Relaxed structures: WSi2

The crystal structure of WSi2 was changed from P6222 to fluorite, MoSi2 type or AlB2 type. The composition was held, and the atoms and the lattice relaxed within each structure's symmetry.

WSi2 (P6/mmm), unstable to distortion according to a learned potential, relaxed in PBE (VASP):
{"group": "P6/mmm", "cell": {"a": 4.36, "c": 2.577}, "sites": [["Si", "2d", "1/3", "2/3", 0.5], ["W", "1a", 0, 0, 0]]}
